Relaxed structures: In4SeS3

Biaxial strain was applied to In4SeS3 in the (100) plane. Positive strain is tensile. Indices refer to the conventional cell of the ordered crystal (Cm). On the hexagonal axes of the simpler crystal in which S and Se aren't told apart, (100) is of the type {0001}. The atoms and the rest of the lattice relaxed, so that the only stress is the imposed one.

In4SeS3 (Cm), -1% biaxial strain in the (100) plane, relaxed in r2SCAN+D3(BJ) (our DFT code):
{"group": "Cm", "cell": {"a": 16.756, "b": 3.877, "c": 6.709, "beta": 97.64}, "sites": [["In", "2a", 0.0822, 0, 0.0299], ["In", "2a", 0.0831, 0.5, 0.5254], ["In", "2a", 0.4145, 0.5, 0.9713], ["In", "2a", 0.4151, 0, 0.4717], ["S", "2a", 0.1532, 0, 0.3841], ["S", "2a", 0.3445, 0, 0.1153], ["S", "2a", 0.3446, 0.5, 0.6142], ["Se", "2a", 0.1629, 0.5, 0.8882]]}

In4SeS3 (Cm), -1% biaxial strain in the (100) plane, relaxed in rVV10 (our DFT code):
{"group": "Cm", "cell": {"a": 16.708, "b": 3.955, "c": 6.843, "beta": 97.81}, "sites": [["In", "2a", 0.0839, 0, 0.0307], ["In", "2a", 0.0846, 0.5, 0.5258], ["In", "2a", 0.4129, 0.5, 0.9707], ["In", "2a", 0.4133, 0, 0.471], ["S", "2a", 0.156, 0, 0.385], ["S", "2a", 0.3416, 0.5, 0.6132], ["S", "2a", 0.3416, 0, 0.1142], ["Se", "2a", 0.1663, 0.5, 0.8893]]}

In4SeS3 (Cm), -1% biaxial strain in the (100) plane, relaxed in HSE06+D3(BJ) (our DFT code):
{"group": "Cm", "cell": {"a": 16.344, "b": 3.84, "c": 6.649, "beta": 97.75}, "sites": [["In", "2a", 0.0834, 0, 0.0306], ["In", "2a", 0.0846, 0.5, 0.5255], ["In", "2a", 0.4128, 0.5, 0.9709], ["In", "2a", 0.4137, 0, 0.4713], ["S", "2a", 0.1565, 0, 0.3849], ["S", "2a", 0.3414, 0, 0.1147], ["S", "2a", 0.3415, 0.5, 0.6131], ["Se", "2a", 0.166, 0.5, 0.8891]]}

In4SeS3 (Cm), -1% biaxial strain in the (100) plane, relaxed in LDA (CP2K):
{"group": "Cm", "cell": {"a": 16.371, "b": 3.829, "c": 6.625, "beta": 97.72}, "sites": [["In", "2a", 0.083, 0, 0.0307], ["In", "2a", 0.084, 0.5, 0.5253], ["In", "2a", 0.4136, 0.5, 0.971], ["In", "2a", 0.4143, 0, 0.4712], ["S", "2a", 0.157, 0, 0.3854], ["S", "2a", 0.3408, 0, 0.114], ["S", "2a", 0.341, 0.5, 0.6129], ["Se", "2a", 0.1664, 0.5, 0.8894]]}

In4SeS3 (Cm), -0.5% biaxial strain in the (100) plane, relaxed in r2SCAN+D3(BJ) (our DFT code):
{"group": "Cm", "cell": {"a": 16.7, "b": 3.896, "c": 6.743, "beta": 97.71}, "sites": [["In", "2a", 0.0825, 0, 0.0302], ["In", "2a", 0.0834, 0.5, 0.5253], ["In", "2a", 0.4141, 0.5, 0.9712], ["In", "2a", 0.4148, 0, 0.4715], ["S", "2a", 0.1531, 0, 0.3841], ["S", "2a", 0.3446, 0, 0.1153], ["S", "2a", 0.3448, 0.5, 0.6142], ["Se", "2a", 0.1628, 0.5, 0.8881]]}

In4SeS3 (Cm), -0.5% biaxial strain in the (100) plane, relaxed in rVV10 (our DFT code):
{"group": "Cm", "cell": {"a": 16.647, "b": 3.975, "c": 6.877, "beta": 97.88}, "sites": [["In", "2a", 0.0871, 0.5, 0.5292], ["In", "2a", 0.0875, 0, 0.0293], ["In", "2a", 0.4151, 0, 0.4743], ["In", "2a", 0.4158, 0.5, 0.969], ["S", "2a", 0.1583, 0, 0.3867], ["S", "2a", 0.1584, 0.5, 0.8858], ["S", "2a", 0.3441, 0.5, 0.615], ["Se", "2a", 0.3338, 0, 0.1108]]}

In4SeS3 (Cm), -0.5% biaxial strain in the (100) plane, relaxed in HSE06+D3(BJ) (our DFT code):
{"group": "Cm", "cell": {"a": 16.291, "b": 3.86, "c": 6.683, "beta": 97.81}, "sites": [["In", "2a", 0.0866, 0.5, 0.5289], ["In", "2a", 0.0875, 0, 0.0291], ["In", "2a", 0.4151, 0, 0.4746], ["In", "2a", 0.4163, 0.5, 0.9692], ["S", "2a", 0.1583, 0, 0.3868], ["S", "2a", 0.1585, 0.5, 0.8853], ["S", "2a", 0.3436, 0.5, 0.6151], ["Se", "2a", 0.3342, 0, 0.111]]}

In4SeS3 (Cm), -0.5% biaxial strain in the (100) plane, relaxed in LDA (CP2K):
{"group": "Cm", "cell": {"a": 16.314, "b": 3.849, "c": 6.659, "beta": 97.78}, "sites": [["In", "2a", 0.0861, 0.5, 0.5289], ["In", "2a", 0.0867, 0, 0.029], ["In", "2a", 0.4157, 0, 0.4748], ["In", "2a", 0.4167, 0.5, 0.969], ["S", "2a", 0.1589, 0, 0.387], ["S", "2a", 0.1591, 0.5, 0.886], ["S", "2a", 0.3431, 0.5, 0.6146], ["Se", "2a", 0.3337, 0, 0.1107]]}

In4SeS3 (Cm), +0.5% biaxial strain in the (100) plane, relaxed in r2SCAN+D3(BJ) (our DFT code):
{"group": "Cm", "cell": {"a": 16.582, "b": 3.936, "c": 6.81, "beta": 97.83}, "sites": [["In", "2a", 0.0831, 0, 0.0308], ["In", "2a", 0.084, 0.5, 0.5251], ["In", "2a", 0.4134, 0.5, 0.9712], ["In", "2a", 0.4141, 0, 0.4711], ["S", "2a", 0.153, 0, 0.384], ["S", "2a", 0.3448, 0, 0.1154], ["S", "2a", 0.3451, 0.5, 0.6144], ["Se", "2a", 0.1625, 0.5, 0.888]]}

In4SeS3 (Cm), +0.5% biaxial strain in the (100) plane, relaxed in rVV10 (our DFT code):
{"group": "Cm", "cell": {"a": 16.532, "b": 4.015, "c": 6.946, "beta": 98.02}, "sites": [["In", "2a", 0.0849, 0, 0.0317], ["In", "2a", 0.0856, 0.5, 0.5256], ["In", "2a", 0.4118, 0.5, 0.9706], ["In", "2a", 0.4122, 0, 0.4704], ["S", "2a", 0.1558, 0, 0.3851], ["S", "2a", 0.3419, 0, 0.1142], ["S", "2a", 0.342, 0.5, 0.6134], ["Se", "2a", 0.1659, 0.5, 0.8891]]}

In4SeS3 (Cm), +0.5% biaxial strain in the (100) plane, relaxed in HSE06+D3(BJ) (our DFT code):
{"group": "Cm", "cell": {"a": 16.184, "b": 3.899, "c": 6.75, "beta": 97.94}, "sites": [["In", "2a", 0.0873, 0.5, 0.5293], ["In", "2a", 0.0882, 0, 0.0292], ["In", "2a", 0.4144, 0, 0.4748], ["In", "2a", 0.4157, 0.5, 0.9686], ["S", "2a", 0.1578, 0, 0.3865], ["S", "2a", 0.1582, 0.5, 0.8852], ["S", "2a", 0.3438, 0.5, 0.6152], ["Se", "2a", 0.3346, 0, 0.1112]]}

In4SeS3 (Cm), +0.5% biaxial strain in the (100) plane, relaxed in LDA (CP2K):
{"group": "Cm", "cell": {"a": 16.193, "b": 3.887, "c": 6.725, "beta": 97.91}, "sites": [["In", "2a", 0.084, 0, 0.0317], ["In", "2a", 0.085, 0.5, 0.5249], ["In", "2a", 0.4125, 0.5, 0.971], ["In", "2a", 0.4132, 0, 0.4707], ["S", "2a", 0.157, 0, 0.3854], ["S", "2a", 0.3409, 0, 0.114], ["S", "2a", 0.3414, 0.5, 0.6132], ["Se", "2a", 0.166, 0.5, 0.8891]]}

In4SeS3 (Cm), +1% biaxial strain in the (100) plane, relaxed in r2SCAN+D3(BJ) (our DFT code):
{"group": "Cm", "cell": {"a": 16.521, "b": 3.955, "c": 6.844, "beta": 97.9}, "sites": [["In", "2a", 0.0834, 0, 0.0311], ["In", "2a", 0.0843, 0.5, 0.5251], ["In", "2a", 0.4131, 0.5, 0.9711], ["In", "2a", 0.4137, 0, 0.4709], ["S", "2a", 0.1529, 0, 0.384], ["S", "2a", 0.3449, 0, 0.1154], ["S", "2a", 0.3452, 0.5, 0.6145], ["Se", "2a", 0.1624, 0.5, 0.8879]]}

In4SeS3 (Cm), +1% biaxial strain in the (100) plane, relaxed in rVV10 (our DFT code):
{"group": "Cm", "cell": {"a": 16.466, "b": 4.035, "c": 6.981, "beta": 98.07}, "sites": [["In", "2a", 0.0853, 0, 0.0321], ["In", "2a", 0.0859, 0.5, 0.5255], ["In", "2a", 0.4115, 0.5, 0.9704], ["In", "2a", 0.4117, 0, 0.4701], ["S", "2a", 0.1559, 0, 0.3852], ["S", "2a", 0.3419, 0, 0.1141], ["S", "2a", 0.3421, 0.5, 0.6135], ["Se", "2a", 0.1658, 0.5, 0.8891]]}

In4SeS3 (Cm), +1% biaxial strain in the (100) plane, relaxed in HSE06+D3(BJ) (our DFT code):
{"group": "Cm", "cell": {"a": 16.128, "b": 3.918, "c": 6.783, "beta": 98.01}, "sites": [["In", "2a", 0.0846, 0, 0.0317], ["In", "2a", 0.0859, 0.5, 0.5251], ["In", "2a", 0.4115, 0.5, 0.9708], ["In", "2a", 0.4124, 0, 0.4705], ["S", "2a", 0.1561, 0, 0.3848], ["S", "2a", 0.342, 0, 0.1148], ["S", "2a", 0.3424, 0.5, 0.6135], ["Se", "2a", 0.1652, 0.5, 0.8887]]}

In4SeS3 (Cm), +1% biaxial strain in the (100) plane, relaxed in LDA (CP2K):
{"group": "Cm", "cell": {"a": 16.132, "b": 3.907, "c": 6.759, "beta": 97.98}, "sites": [["In", "2a", 0.0843, 0, 0.032], ["In", "2a", 0.0853, 0.5, 0.5249], ["In", "2a", 0.4121, 0.5, 0.9709], ["In", "2a", 0.4128, 0, 0.4704], ["S", "2a", 0.157, 0, 0.3854], ["S", "2a", 0.341, 0, 0.1141], ["S", "2a", 0.3415, 0.5, 0.6133], ["Se", "2a", 0.1659, 0.5, 0.8891]]}

In4SeS3 (Cm), +1% biaxial strain in the (100) plane, other dimensions held, relaxed in r2SCAN+D3(BJ) (our DFT code):
{"group": "Cm", "cell": {"a": 16.645, "b": 3.955, "c": 6.844, "beta": 97.85}, "sites": [["In", "2a", 0.083, 0, 0.0308], ["In", "2a", 0.0837, 0.5, 0.5251], ["In", "2a", 0.4137, 0.5, 0.9712], ["In", "2a", 0.4142, 0, 0.4711], ["S", "2a", 0.1519, 0, 0.3837], ["S", "2a", 0.3458, 0, 0.1156], ["S", "2a", 0.3461, 0.5, 0.6148], ["Se", "2a", 0.1615, 0.5, 0.8876]]}

In4SeS3 (Cm), +1% biaxial strain in the (100) plane, other dimensions held, relaxed in rVV10 (our DFT code):
{"group": "Cm", "cell": {"a": 16.594, "b": 4.035, "c": 6.981, "beta": 98.02}, "sites": [["In", "2a", 0.0848, 0, 0.0316], ["In", "2a", 0.0854, 0.5, 0.5255], ["In", "2a", 0.412, 0.5, 0.9707], ["In", "2a", 0.4122, 0, 0.4705], ["S", "2a", 0.1548, 0, 0.3847], ["S", "2a", 0.3428, 0, 0.1144], ["S", "2a", 0.3429, 0.5, 0.6139], ["Se", "2a", 0.1651, 0.5, 0.8887]]}

In4SeS3 (Cm), +1% biaxial strain in the (100) plane, other dimensions held, relaxed in HSE06+D3(BJ) (our DFT code):
{"group": "Cm", "cell": {"a": 16.244, "b": 3.918, "c": 6.783, "beta": 97.95}, "sites": [["In", "2a", 0.0843, 0, 0.0314], ["In", "2a", 0.0853, 0.5, 0.5252], ["In", "2a", 0.412, 0.5, 0.9708], ["In", "2a", 0.4128, 0, 0.4707], ["S", "2a", 0.1552, 0, 0.3846], ["S", "2a", 0.3428, 0, 0.115], ["S", "2a", 0.3431, 0.5, 0.6138], ["Se", "2a", 0.1646, 0.5, 0.8885]]}

In4SeS3 (Cm), +1% biaxial strain in the (100) plane, other dimensions held, relaxed in LDA (CP2K):
{"group": "Cm", "cell": {"a": 16.258, "b": 3.907, "c": 6.759, "beta": 97.92}, "sites": [["In", "2a", 0.0839, 0, 0.0317], ["In", "2a", 0.0847, 0.5, 0.5249], ["In", "2a", 0.4128, 0.5, 0.971], ["In", "2a", 0.4132, 0, 0.4706], ["S", "2a", 0.1558, 0, 0.3851], ["S", "2a", 0.342, 0, 0.1143], ["S", "2a", 0.3424, 0.5, 0.6136], ["Se", "2a", 0.1651, 0.5, 0.8888]]}
